Crystal record: Nb4TeSe (Imma)

This crystal was modelled from Ta2Se (P4/nmm) by replacing Ta by Nb, then replacing 50% of the Se by Te in an ordered pattern.

r2SCAN+D3(BJ): meta-GGA DFT (our DFT code), gave the structure
HSE06+D3(BJ): hybrid DFT (our DFT code), relaxed for itself
rVV10: plane-wave DFT (our DFT code), relaxed for itself

Computing times, on virtual CPUs of a shared AMD EPYC server
Method | k-points | One run
r2SCAN+D3(BJ) (our DFT code) | 6×6×6 | 83 s on 1 CPU
rVV10 (our DFT code) | 6×6×6 | 84 s on 1 CPU
r2SCAN+D3(BJ)-ATM (our DFT code) | 6×6×6 | 50 s on 1 CPU
SCAN+rVV10 (VASP) | 6×6×6 | not given
HISS (our DFT code) | 6×6×6 | 66 s on 12 CPUs
HSE06+D3(BJ) (our DFT code) | 6×6×6 | 56 s on 12 CPUs
One run is the wall time to compute the 12-atom cell from scratch, at fixed geometry with those k-points, plus any analysis of its bands, orbitals and charges, which differs between methods.

HSE06+D3(BJ) (our DFT code): In tests on layered crystals, this functional made a layer's own lattice about 1% too small, and put the layers about 3% too close. HSE06+D3(BJ) tends to make a metal's bands too wide and its moments too large, so a GGA is often nearer to measurement. The density of states is a broadened average over interpolated bands, and can be 20% or more from the value at the Fermi level itself.

Property | Method and value
Formation energy (eV/atom) | r2SCAN+D3(BJ) gives −0.486, HSE06+D3(BJ) gives −0.523, rVV10 gives −0.364
Volume per atom (Å³) | r2SCAN+D3(BJ) gives 20.46, HSE06+D3(BJ) gives 18.76, rVV10 gives 21.49
Bulk modulus (GPa) | rVV10 gives 65
Density of states within 0.4 eV of E_F (states/eV per atom) | r2SCAN+D3(BJ) gives 0.56, HSE06+D3(BJ) gives 0.44, rVV10 gives 0.65
Shear modulus (GPa) | rVV10 gives 27

It has no band gap in r2SCAN+D3(BJ), and the states at the Fermi level are mainly Nb d. It has none in HISS or HSE06+D3(BJ) either.

At 0 K, r2SCAN+D3(BJ) finds no imaginary vibration at the zone centre.

The crystal is orthorhombic (Imma). Its primitive cell in fractional coordinates:
a, b, c = 4.847, 4.82, 11.052 Å; α, β, γ = 102.59°, 102.67°, 90°
Te 0.9344 0.9344 0.3687
Te 0.5656 0.0656 0.6313
Se 0.4162 0.4162 0.3325
Se 0.0838 0.5838 0.6675
Nb 0.787 0.787 0.0739
Nb 0.2846 0.2846 0.0692
Nb 0.713 0.213 0.9261
Nb 0.2154 0.7154 0.9308
Nb 0.1369 0.1369 0.7738
Nb 0.6369 0.6369 0.7738
Nb 0.3631 0.8631 0.2262
Nb 0.8631 0.3631 0.2262